Relaxed structures: Ba4AsSe2Cl

In Ba4AsSe2Cl, every Cl atom was replaced by F, Br or I. Each began in the structure of Ba4AsSe2Cl, and the atoms and the lattice relaxed within its symmetry.

Ba4AsSe2Cl (P2/m), relaxed in LDA (SIESTA):
{"group": "P2/m", "cell": {"a": 7.849, "b": 4.591, "c": 7.919, "beta": 109.12}, "sites": [["As", "1a", 0, 0, 0], ["Ba", "2m", 0.2394, 0, 0.7471], ["Ba", "2n", 0.2441, 0.5, 0.2461], ["Cl", "1e", 0.5, 0.5, 0], ["Se", "1f", 0, 0.5, 0.5], ["Se", "1g", 0.5, 0, 0.5]]}

Ba4AsSe2F (P2/m), unstable to distortion according to a learned potential, relaxed in PBEsol (our DFT code):
{"group": "P2/m", "cell": {"a": 7.725, "b": 4.592, "c": 7.879, "beta": 108.85}, "sites": [["As", "1a", 0, 0, 0], ["Ba", "2m", 0.2463, 0, 0.7519], ["Ba", "2n", 0.255, 0.5, 0.236], ["F", "1e", 0.5, 0.5, 0], ["Se", "1f", 0, 0.5, 0.5], ["Se", "1g", 0.5, 0, 0.5]]}

Ba4AsSe2F (P2/m), unstable to distortion according to a learned potential, relaxed in r2SCAN (our DFT code):
{"group": "P2/m", "cell": {"a": 7.83, "b": 4.663, "c": 7.997, "beta": 108.82}, "sites": [["As", "1a", 0, 0, 0], ["Ba", "2m", 0.2456, 0, 0.752], ["Ba", "2n", 0.2533, 0.5, 0.2361], ["F", "1e", 0.5, 0.5, 0], ["Se", "1f", 0, 0.5, 0.5], ["Se", "1g", 0.5, 0, 0.5]]}

Ba4AsSe2Br (P2/m), relaxed in PBEsol (our DFT code):
{"group": "P2/m", "cell": {"a": 8.043, "b": 4.673, "c": 8.052, "beta": 108.95}, "sites": [["As", "1a", 0, 0, 0], ["Ba", "2m", 0.2595, 0, 0.7677], ["Ba", "2n", 0.2485, 0.5, 0.2399], ["Br", "1f", 0, 0.5, 0.5], ["Se", "1e", 0.5, 0.5, 0], ["Se", "1g", 0.5, 0, 0.5]]}

Ba4AsSe2Br (P2/m), relaxed in r2SCAN (our DFT code):
{"group": "P2/m", "cell": {"a": 8.167, "b": 4.747, "c": 8.177, "beta": 108.89}, "sites": [["As", "1a", 0, 0, 0], ["Ba", "2m", 0.2596, 0, 0.7692], ["Ba", "2n", 0.2479, 0.5, 0.2386], ["Br", "1f", 0, 0.5, 0.5], ["Se", "1e", 0.5, 0.5, 0], ["Se", "1g", 0.5, 0, 0.5]]}

Ba4AsSe2I (P2/m), relaxed in PBEsol (our DFT code):
{"group": "P2/m", "cell": {"a": 8.124, "b": 4.715, "c": 8.199, "beta": 108.81}, "sites": [["As", "1a", 0, 0, 0], ["Ba", "2m", 0.2663, 0, 0.7759], ["Ba", "2n", 0.2521, 0.5, 0.2355], ["I", "1f", 0, 0.5, 0.5], ["Se", "1e", 0.5, 0.5, 0], ["Se", "1g", 0.5, 0, 0.5]]}

Ba4AsSe2I (P2/m), relaxed in r2SCAN (our DFT code):
{"group": "P2/m", "cell": {"a": 8.251, "b": 4.792, "c": 8.337, "beta": 108.76}, "sites": [["As", "1a", 0, 0, 0], ["Ba", "2m", 0.266, 0, 0.7776], ["Ba", "2n", 0.2515, 0.5, 0.2342], ["I", "1f", 0, 0.5, 0.5], ["Se", "1e", 0.5, 0.5, 0], ["Se", "1g", 0.5, 0, 0.5]]}

Ba4AsSe2I (P2/m), relaxed in LDA (SIESTA):
{"group": "P2/m", "cell": {"a": 8.034, "b": 4.655, "c": 8.106, "beta": 108.81}, "sites": [["As", "1a", 0, 0, 0], ["Ba", "2m", 0.2651, 0, 0.7754], ["Ba", "2n", 0.2524, 0.5, 0.2364], ["I", "1f", 0, 0.5, 0.5], ["Se", "1e", 0.5, 0.5, 0], ["Se", "1g", 0.5, 0, 0.5]]}

Ba4AsSe2Br (P2/m), held on the lattice of Ba4AsSe2Cl, relaxed in HSE06 (our DFT code):
{"group": "P2/m", "cell": {"a": 8.083, "b": 4.715, "c": 8.106, "beta": 108.88}, "sites": [["As", "1a", 0, 0, 0], ["Ba", "2m", 0.2313, 0, 0.7402], ["Ba", "2n", 0.2389, 0.5, 0.2479], ["Br", "1e", 0.5, 0.5, 0], ["Se", "1f", 0, 0.5, 0.5], ["Se", "1g", 0.5, 0, 0.5]]}

Ba4AsSe2Br (P2/m), held on the lattice of Ba4AsSe2Cl, relaxed in PBEsol (our DFT code):
{"group": "P2/m", "cell": {"a": 7.96, "b": 4.646, "c": 7.998, "beta": 109.03}, "sites": [["As", "1a", 0, 0, 0], ["Ba", "2m", 0.2336, 0, 0.741], ["Ba", "2n", 0.2406, 0.5, 0.2487], ["Br", "1e", 0.5, 0.5, 0], ["Se", "1f", 0, 0.5, 0.5], ["Se", "1g", 0.5, 0, 0.5]]}

Ba4AsSe2Br (P2/m), held on the lattice of Ba4AsSe2Cl, relaxed in r2SCAN (our DFT code):
{"group": "P2/m", "cell": {"a": 8.082, "b": 4.72, "c": 8.119, "beta": 108.96}, "sites": [["As", "1a", 0, 0, 0], ["Ba", "2m", 0.2321, 0, 0.7408], ["Ba", "2n", 0.2393, 0.5, 0.248], ["Br", "1e", 0.5, 0.5, 0], ["Se", "1f", 0, 0.5, 0.5], ["Se", "1g", 0.5, 0, 0.5]]}
